Computed properties of MgSnSTe (Amm2)

This crystal was built from MgCdSTe (Amm2; itself made from CdTe by substitution) by replacing Cd by Sn.

VASP relaxed the cell in PBEsol, with PBE PAW potentials (Mg, S, Sn_d, Te), a 500 eV cutoff, Gaussian smearing of 0.1 eV. A copy was also relaxed with MS-B86bl (VASP) and r2SCAN (GPAW).

Computing times, on virtual CPUs of a shared Intel Xeon server
Method | k-points | One run
PBEsol (VASP) | 6×9×9 | not given
MS-B86bl (VASP) | 6×9×9 | not given
r2SCAN (GPAW) | 6×9×9 | 2.3 min on 6 CPUs
HSE06 (VASP) | 6×8×8 | not given
One run is the wall time to compute the 4-atom cell from scratch, at fixed geometry with those k-points, plus any analysis of its bands, orbitals and charges, which differs between methods. HSE06 (VASP) takes its exact exchange from every second k-point along each axis.

A machine-learned potential finds that this structure, once disturbed, distorts and gains at least 83 meV per atom. The formation energy's elemental references include the S8 molecule. MS-B86bl is a meta-GGA “made simple”, meant for molecules on metals. The density of states is a broadened average over interpolated bands, and can be 20% or more from the value at the Fermi level itself.

data_MgSnSTe
_symmetry_space_group_name_H-M 'Amm2'
_symmetry_Int_Tables_number 38
_cell_length_a 5.608
_cell_length_b 5.982
_cell_length_c 6.187
_cell_angle_alpha 90
_cell_angle_beta 90
_cell_angle_gamma 90
loop_
_atom_site_label
_atom_site_fract_x
_atom_site_fract_y
_atom_site_fract_z
Mg1 0.5 0 0.6719
S1 0.5 0 0.273
Sn1 0 0 0.2721
Te1 0 0 0.783

Property | Method and value
Formation energy (eV/atom) | PBEsol gives −0.618, r2SCAN gives −0.691
Volume per atom (Å³) | PBEsol gives 25.95, MS-B86bl gives 26.87, r2SCAN gives 26.71
Density of states at E_F (states/eV per atom) | PBEsol gives 0.04, MS-B86bl gives 0.02

It has no band gap in PBEsol. It has none in HSE06 either. The machine-learned potential SevenNet-0 has no result, as it relaxes the parent to another structure.